Relaxed structures: In6NP4As

In In6NP4As, one In atom in 18 (site 2 of 6) was replaced by Ge or Sn. All runs used one cell of 36 atoms, in which the atoms and the lattice relaxed.

Ge substituting for In (site 2 of 6) in In6NP4As (P3m1), 1 in 18, relaxed in r2SCAN:
{"group": "P31m", "cell": {"a": 7.082, "c": 20.11}, "sites": [["As", "1a", 0, 0, 0.2205], ["As", "2b", "1/3", "2/3", 0.2217], ["Ge", "1a", 0, 0, 0.8284], ["In", "1a", 0, 0, 0.3543], ["In", "2b", "1/3", "2/3", 0.3546], ["In", "2b", "1/3", "2/3", 0.8269], ["In", "3c", 0, 0.3279, 0], ["In", "3c", 0, 0.3346, 0.4859], ["In", "3c", 0, 0.6654, 0.1719], ["In", "3c", 0, 0.6684, 0.6582], ["N", "3c", 0, 0.334, 0.3789], ["P", "1a", 0, 0, 0.7109], ["P", "2b", "1/3", "2/3", 0.7023], ["P", "3c", 0, 0.3131, 0.8704], ["P", "3c", 0, 0.6626, 0.0431], ["P", "3c", 0, 0.6692, 0.5332]]}

Ge substituting for In (site 2 of 6) in In6NP4As (P3m1), 1 in 18, relaxed in PBEsol:
{"group": "P31m", "cell": {"a": 7.049, "c": 20.032}, "sites": [["As", "1a", 0, 0, 0.2208], ["As", "2b", "1/3", "2/3", 0.2219], ["Ge", "1a", 0, 0, 0.8284], ["In", "1a", 0, 0, 0.3545], ["In", "2b", "1/3", "2/3", 0.3548], ["In", "2b", "1/3", "2/3", 0.827], ["In", "3c", 0, 0.3278, 0.9998], ["In", "3c", 0, 0.3347, 0.486], ["In", "3c", 0, 0.6654, 0.1716], ["In", "3c", 0, 0.6685, 0.6582], ["N", "3c", 0, 0.334, 0.3788], ["P", "1a", 0, 0, 0.7104], ["P", "2b", "1/3", "2/3", 0.7022], ["P", "3c", 0, 0.3141, 0.8706], ["P", "3c", 0, 0.6625, 0.0432], ["P", "3c", 0, 0.6692, 0.5332]]}

Ge substituting for In (site 2 of 6) in In6NP4As (P3m1), 1 in 18, relaxed in r2SCAN+D3(BJ)-ATM:
{"group": "P31m", "cell": {"a": 7.055, "c": 20.042}, "sites": [["As", "1a", 0, 0, 0.2206], ["As", "2b", "1/3", "2/3", 0.2218], ["Ge", "1a", 0, 0, 0.8285], ["In", "1a", 0, 0, 0.3542], ["In", "2b", "1/3", "2/3", 0.3546], ["In", "2b", "1/3", "2/3", 0.8271], ["In", "3c", 0, 0.3279, 0.9999], ["In", "3c", 0, 0.3347, 0.4858], ["In", "3c", 0, 0.6654, 0.1718], ["In", "3c", 0, 0.6685, 0.6582], ["N", "3c", 0, 0.334, 0.3787], ["P", "1a", 0, 0, 0.711], ["P", "2b", "1/3", "2/3", 0.7024], ["P", "3c", 0, 0.3131, 0.8705], ["P", "3c", 0, 0.6626, 0.0431], ["P", "3c", 0, 0.6692, 0.5333]]}

Sn substituting for In (site 2 of 6) in In6NP4As (P3m1), 1 in 18, relaxed in r2SCAN:
{"group": "P31m", "cell": {"a": 7.114, "c": 20.204}, "sites": [["As", "1a", 0, 0, 0.2214], ["As", "2b", "1/3", "2/3", 0.2218], ["In", "1a", 0, 0, 0.3542], ["In", "2b", "1/3", "2/3", 0.3543], ["In", "2b", "1/3", "2/3", 0.8266], ["In", "3c", 0, 0.3315, 0.0025], ["In", "3c", 0, 0.334, 0.4848], ["In", "3c", 0, 0.6642, 0.6558], ["In", "3c", 0, 0.6663, 0.1732], ["N", "3c", 0, 0.3336, 0.3784], ["P", "1a", 0, 0, 0.703], ["P", "2b", "1/3", "2/3", 0.7019], ["P", "3c", 0, 0.3313, 0.8737], ["P", "3c", 0, 0.6653, 0.0448], ["P", "3c", 0, 0.6678, 0.5315], ["Sn", "1a", 0, 0, 0.8281]]}

Sn substituting for In (site 2 of 6) in In6NP4As (P3m1), 1 in 18, relaxed in PBEsol:
{"group": "P31m", "cell": {"a": 7.08, "c": 20.125}, "sites": [["As", "1a", 0, 0, 0.2217], ["As", "2b", "1/3", "2/3", 0.2221], ["In", "1a", 0, 0, 0.3545], ["In", "2b", "1/3", "2/3", 0.3546], ["In", "2b", "1/3", "2/3", 0.8266], ["In", "3c", 0, 0.3314, 0.0024], ["In", "3c", 0, 0.334, 0.4849], ["In", "3c", 0, 0.6643, 0.6558], ["In", "3c", 0, 0.6662, 0.1729], ["N", "3c", 0, 0.3335, 0.3782], ["P", "1a", 0, 0, 0.7026], ["P", "2b", "1/3", "2/3", 0.7018], ["P", "3c", 0, 0.3322, 0.8738], ["P", "3c", 0, 0.6652, 0.0449], ["P", "3c", 0, 0.6678, 0.5314], ["Sn", "1a", 0, 0, 0.8281]]}

Sn substituting for In (site 2 of 6) in In6NP4As (P3m1), 1 in 18, relaxed in r2SCAN+D3(BJ)-ATM:
{"group": "P31m", "cell": {"a": 7.087, "c": 20.136}, "sites": [["As", "1a", 0, 0, 0.2215], ["As", "2b", "1/3", "2/3", 0.2219], ["In", "1a", 0, 0, 0.3542], ["In", "2b", "1/3", "2/3", 0.3543], ["In", "2b", "1/3", "2/3", 0.8267], ["In", "3c", 0, 0.3315, 0.0025], ["In", "3c", 0, 0.334, 0.4847], ["In", "3c", 0, 0.6643, 0.6558], ["In", "3c", 0, 0.6663, 0.1731], ["N", "3c", 0, 0.3335, 0.3781], ["P", "1a", 0, 0, 0.703], ["P", "2b", "1/3", "2/3", 0.702], ["P", "3c", 0, 0.3314, 0.8738], ["P", "3c", 0, 0.6653, 0.0449], ["P", "3c", 0, 0.6678, 0.5315], ["Sn", "1a", 0, 0, 0.8282]]}
